Relaxed structures: Sr2MnZnO2S2

Superlattices of Sr2MnZnO2S2 and Sr2MnZnO2Se2 were built with (0001) interfaces. Each has n planes of S and then n of Se, and n was varied. Each stands free: its atoms and lattice relaxed, so the two kinds of layer share one in-plane lattice. The two pure crystals are given unstrained, in the same structure.

Sr2MnZnO2S2 (P3m1), spin-polarized, relaxed in PBEsol (VASP):
{"group": "P3m1", "cell": {"a": 3.924, "c": 11.464}, "sites": [["Mn", "1a", 0, 0, 0.7291], ["O", "1a", 0, 0, 0.0657], ["O", "1a", 0, 0, 0.5633], ["S", "1b", "1/3", "2/3", 0.3034], ["S", "1c", "2/3", "1/3", 0.8055], ["Sr", "1b", "1/3", "2/3", 0.9975], ["Sr", "1c", "2/3", "1/3", 0.4952], ["Zn", "1a", 0, 0, 0.2299]]}

Sr2MnZnO2S2 (P3m1), spin-polarized, relaxed in LDA+U (GPAW):
{"group": "P3m1", "cell": {"a": 3.881, "c": 11.466}, "sites": [["Mn", "1a", 0, 0, 0.7283], ["O", "1a", 0, 0, 0.0681], ["O", "1a", 0, 0, 0.5592], ["S", "1b", "1/3", "2/3", 0.3007], ["S", "1c", "2/3", "1/3", 0.813], ["Sr", "1b", "1/3", "2/3", 0.0012], ["Sr", "1c", "2/3", "1/3", 0.4897], ["Zn", "1a", 0, 0, 0.2293]]}

Sr2MnZnO2S2 (P3m1), spin-polarized, relaxed in TM (VASP):
{"group": "P3m1", "cell": {"a": 3.949, "c": 11.488}, "sites": [["Mn", "1a", 0, 0, 0.7304], ["O", "1a", 0, 0, 0.0649], ["O", "1a", 0, 0, 0.5627], ["S", "1b", "1/3", "2/3", 0.3026], ["S", "1c", "2/3", "1/3", 0.8073], ["Sr", "1b", "1/3", "2/3", 0.9978], ["Sr", "1c", "2/3", "1/3", 0.4943], ["Zn", "1a", 0, 0, 0.2295]]}

Sr2MnZnO2SeS (P3m1), 1 + 1 superlattice, spin-polarized, relaxed in PBEsol (VASP):
{"group": "P3m1", "cell": {"a": 3.985, "c": 11.536}, "sites": [["Mn", "1c", "2/3", "1/3", 0.7329], ["O", "1c", "2/3", "1/3", 0.0581], ["O", "1c", "2/3", "1/3", 0.5682], ["S", "1b", "1/3", "2/3", 0.8037], ["Se", "1a", 0, 0, 0.3044], ["Sr", "1a", 0, 0, 0.9951], ["Sr", "1b", "1/3", "2/3", 0.5056], ["Zn", "1c", "2/3", "1/3", 0.2215]]}

Sr2MnZnO2SeS (P3m1), 1 + 1 superlattice, spin-polarized, relaxed in LDA+U (GPAW):
{"group": "P3m1", "cell": {"a": 3.942, "c": 11.522}, "sites": [["Mn", "1c", "2/3", "1/3", 0.7322], ["O", "1c", "2/3", "1/3", 0.0604], ["O", "1c", "2/3", "1/3", 0.564], ["S", "1b", "1/3", "2/3", 0.8112], ["Se", "1a", 0, 0, 0.3018], ["Sr", "1a", 0, 0, 0.9988], ["Sr", "1b", "1/3", "2/3", 0.5], ["Zn", "1c", "2/3", "1/3", 0.221]]}

Sr2MnZnO2SeS (P3m1), 2 + 2 superlattice, spin-polarized, relaxed in r2SCAN (VASP):
{"group": "P3m1", "cell": {"a": 4.007, "c": 23.541}, "sites": [["Mn", "1c", "2/3", "1/3", 0.3626], ["Mn", "1c", "2/3", "1/3", 0.8628], ["O", "1c", "2/3", "1/3", 0.0268], ["O", "1c", "2/3", "1/3", 0.2806], ["O", "1c", "2/3", "1/3", 0.5395], ["O", "1c", "2/3", "1/3", 0.781], ["S", "1a", 0, 0, 0.6542], ["S", "1b", "1/3", "2/3", 0.9001], ["Se", "1a", 0, 0, 0.1479], ["Se", "1b", "1/3", "2/3", 0.4082], ["Sr", "1a", 0, 0, 0.5076], ["Sr", "1a", 0, 0, 0.995], ["Sr", "1b", "1/3", "2/3", 0.248], ["Sr", "1b", "1/3", "2/3", 0.7488], ["Zn", "1c", "2/3", "1/3", 0.107], ["Zn", "1c", "2/3", "1/3", 0.6195]]}

Sr2MnZnO2SeS (P3m1), 2 + 2 superlattice, spin-polarized, relaxed in PBEsol (VASP):
{"group": "P3m1", "cell": {"a": 3.978, "c": 23.171}, "sites": [["Mn", "1c", "2/3", "1/3", 0.3626], ["Mn", "1c", "2/3", "1/3", 0.8634], ["O", "1c", "2/3", "1/3", 0.0259], ["O", "1c", "2/3", "1/3", 0.2806], ["O", "1c", "2/3", "1/3", 0.5387], ["O", "1c", "2/3", "1/3", 0.7814], ["S", "1a", 0, 0, 0.655], ["S", "1b", "1/3", "2/3", 0.899], ["Se", "1a", 0, 0, 0.1488], ["Se", "1b", "1/3", "2/3", 0.4074], ["Sr", "1a", 0, 0, 0.507], ["Sr", "1a", 0, 0, 0.9941], ["Sr", "1b", "1/3", "2/3", 0.2488], ["Sr", "1b", "1/3", "2/3", 0.7498], ["Zn", "1c", "2/3", "1/3", 0.1072], ["Zn", "1c", "2/3", "1/3", 0.6199]]}

Sr2MnZnO2Se2 (P3m1), spin-polarized, relaxed in PBEsol (VASP):
{"group": "P3m1", "cell": {"a": 4.03, "c": 11.718}, "sites": [["Mn", "1a", 0, 0, 0.7229], ["O", "1a", 0, 0, 0.0636], ["O", "1a", 0, 0, 0.5611], ["Se", "1b", "1/3", "2/3", 0.3042], ["Se", "1c", "2/3", "1/3", 0.8076], ["Sr", "1b", "1/3", "2/3", 0.0041], ["Sr", "1c", "2/3", "1/3", 0.5016], ["Zn", "1a", 0, 0, 0.2244]]}
